Relaxed structures: Sc2BiTe

Films of Sc2BiTe with (11-20) faces were cut to different thicknesses. Each has the bulk's composition, and bare surfaces. Indices refer to the conventional cell of the ordered crystal (R-3m). The in-plane lattice was held at the bulk's, and all atoms relaxed.

Sc2BiTe (R-3m), relaxed in PBEsol (GPAW):
{"group": "R-3m", "cell": {"a": 4.15, "c": 20.324}, "sites": [["Bi", "3a", 0, 0, 0], ["Sc", "6c", 0, 0, 0.2496], ["Te", "3b", 0, 0, 0.5]]}

Sc2BiTe (R-3m), relaxed in BEEF-vdW (VASP):
{"group": "R-3m", "cell": {"a": 4.239, "c": 20.801}, "sites": [["Bi", "3a", 0, 0, 0], ["Sc", "6c", 0, 0, 0.2502], ["Te", "3b", 0, 0, 0.5]]}

Sc2BiTe (R-3m), relaxed in LDA (VASP):
{"group": "R-3m", "cell": {"a": 4.114, "c": 20.151}, "sites": [["Bi", "3a", 0, 0, 0], ["Sc", "6c", 0, 0, 0.2496], ["Te", "3b", 0, 0, 0.5]]}

The (11-20) surface of Sc2BiTe (R-3m), 4.2 Å film, relaxed in r2SCAN (VASP):
8
Lattice="7.2911 -0.0022 0 -2.4334 6.8811 0 0 0 15.0778" pbc="T T F"
Bi -1.217 3.441 6.037
Te 3.646 -0.001 6.284
Sc 1.141 1.675 7.005
Sc 3.716 5.204 7.005
Sc 4.933 1.763 8.072
Sc -0.075 5.116 8.072
Te 2.429 3.439 8.794
Bi 0 0 9.041

The (11-20) surface of Sc2BiTe (R-3m), 4.2 Å film, relaxed in PBEsol (GPAW):
8
Lattice="7.1861 0.0001 0 -2.3963 6.7762 0 0 0 15.0778" pbc="T T F"
Bi -1.198 3.388 6.038
Te 3.593 0 6.298
Sc 1.134 1.637 6.994
Sc 3.656 5.14 6.994
Sc 4.854 1.752 8.084
Sc -0.065 5.025 8.084
Te 2.395 3.388 8.78
Bi 0 0 9.04

The (11-20) surface of Sc2BiTe (R-3m), 4.2 Å film, relaxed in BEEF-vdW (VASP):
8
Lattice="7.3509 0.0031 0 -2.4484 6.9234 0 0 0 15.0778" pbc="T T F"
Bi -1.224 3.462 5.958
Te 3.675 0.002 6.286
Sc 1.134 1.667 7.021
Sc 3.769 5.26 7.021
Sc 4.993 1.798 8.057
Sc -0.091 5.128 8.057
Te 2.451 3.463 8.792
Bi 0 0 9.119

The (11-20) surface of Sc2BiTe (R-3m), 4.2 Å film, relaxed in LDA (VASP):
8
Lattice="7.125 0.0005 0 -2.3756 6.7175 0 0 0 15.0778" pbc="T T F"
Bi -1.188 3.359 6.078
Te 3.563 0 6.312
Sc 1.131 1.626 6.982
Sc 3.618 5.092 6.982
Sc 4.806 1.733 8.096
Sc -0.056 4.985 8.096
Te 2.375 3.359 8.765
Bi 0 0 9

The (11-20) surface of Sc2BiTe (R-3m), 6.2 Å film, relaxed in r2SCAN (VASP):
12
Lattice="7.2911 -0.0022 0 -2.4334 6.8811 0 0 0 17.1556" pbc="T T F"
Bi -1.217 3.441 6.241
Te 3.646 -0.001 6.464
Sc 1.205 1.79 6.708
Sc 3.653 5.089 6.708
Bi 0 0 8.578
Sc 4.901 1.77 8.578
Te 2.429 3.439 8.578
Sc -0.044 5.109 8.578
Sc 1.205 1.79 10.448
Sc 3.653 5.089 10.448
Te 3.646 -0.001 10.692
Bi -1.217 3.441 10.914

The (11-20) surface of Sc2BiTe (R-3m), 6.2 Å film, relaxed in PBEsol (GPAW):
12
Lattice="7.1861 0.0001 0 -2.3963 6.7762 0 0 0 17.1556" pbc="T T F"
Bi -1.198 3.388 6.248
Te 3.593 0 6.482
Sc 1.204 1.748 6.716
Sc 3.586 5.028 6.716
Bi 0 0 8.578
Sc 4.816 1.752 8.578
Te 2.395 3.388 8.578
Sc -0.027 5.024 8.578
Sc 1.204 1.748 10.44
Sc 3.586 5.028 10.44
Te 3.593 0 10.674
Bi -1.198 3.388 10.908

The (11-20) surface of Sc2BiTe (R-3m), 6.2 Å film, relaxed in BEEF-vdW (VASP):
12
Lattice="7.3509 0.0031 0 -2.4484 6.9234 0 0 0 17.1556" pbc="T T F"
Bi -1.224 3.462 6.196
Te 3.675 0.002 6.444
Sc 1.222 1.799 6.701
Sc 3.68 5.128 6.701
Bi 0 0 8.578
Sc 4.933 1.788 8.578
Te 2.451 3.463 8.578
Sc -0.031 5.139 8.578
Sc 1.222 1.799 10.454
Sc 3.68 5.128 10.454
Te 3.675 0.002 10.711
Bi -1.224 3.462 10.96

The (11-20) surface of Sc2BiTe (R-3m), 6.2 Å film, relaxed in LDA (VASP):
12
Lattice="7.125 0.0005 0 -2.3756 6.7175 0 0 0 17.1556" pbc="T T F"
Bi -1.188 3.359 6.278
Te 3.563 0 6.494
Sc 1.195 1.729 6.724
Sc 3.554 4.989 6.724
Bi 0 0 8.578
Sc 4.773 1.733 8.578
Te 2.375 3.359 8.578
Sc -0.023 4.984 8.578
Sc 1.195 1.729 10.432
Sc 3.554 4.989 10.432
Te 3.563 0 10.662
Bi -1.188 3.359 10.878
